Trigonal LiAgClBr from first principles

The starting structure is that of LiCl (Fm-3m), with half of the Li replaced by Ag and half of the Cl replaced by Br in one ordered arrangement.

How was it computed?
Structure relaxed by PBE in a DFT program. Also run on that structure: the hybrid HSE06. Relaxed separately: the machine-learned potential PET-OMAD-S and r2SCAN.

Computing times, on virtual CPUs of a shared Intel Xeon (Granite Rapids) server
Method | k-points | One run
PBE | 8×8×8 | 32 s on 1 CPU
r2SCAN | 8×8×8 | 34 s on 1 CPU
HSE06 | 5×5×5 | 92 s on 1 CPU
PET-OMAD-S | n/a | under 1 s on 1 CPU
One run is the wall time to compute the 4-atom cell from scratch, at fixed geometry with those k-points, plus any analysis of its bands, orbitals and charges, which differs between methods.

A machine-learned potential finds that this structure, once disturbed, distorts and gains at least 50 meV per atom. The formation energy's elemental references include the Br2 molecule.

What does the calculation predict?
Property | PBE | HSE06 | PET-OMAD-S | r2SCAN
Band gap (eV) | 2.34 | 3.77 | n/a | 2.99
Formation energy (eV/atom) | −1.052 | n/a | −1.060 | −1.248
Volume per atom (Å³) | 21.60 | n/a | 19.97 | 20.96
Bulk modulus (GPa) | 31 | n/a | 38 | n/a
Harmonic-mean electron mass (m_e) | 0.330 | n/a | n/a | 0.354
Shear modulus (GPa) | 6 | n/a | 13 | n/a
Highest TO phonon at Γ (cm⁻¹) | 233 | n/a | 268 | n/a

In PBE the gap is indirect; the valence edge is mainly Ag d, Br p and Cl p; the conduction edge is mainly Ag s and Li s.

What is known of its stability?
At 0 K, PBE finds no imaginary vibration at the zone centre.

Where are the atoms?
The crystal is trigonal (R3m). Its primitive cell in fractional coordinates:
a, b, c = 3.929, 3.929, 6.847 Å; α, β, γ = 106.68°, 90°, 120°
Li 0.9927 0.9855 0.9782
Cl 0.2589 0.5179 0.7768
Br 0.7462 0.4924 0.2386
Ag 0.5021 0.0043 0.5064

Li has 3 Br at 2.82 and 3 Cl at 2.62 Å; Ag has 3 Br at 2.85 and 3 Cl at 2.86 Å.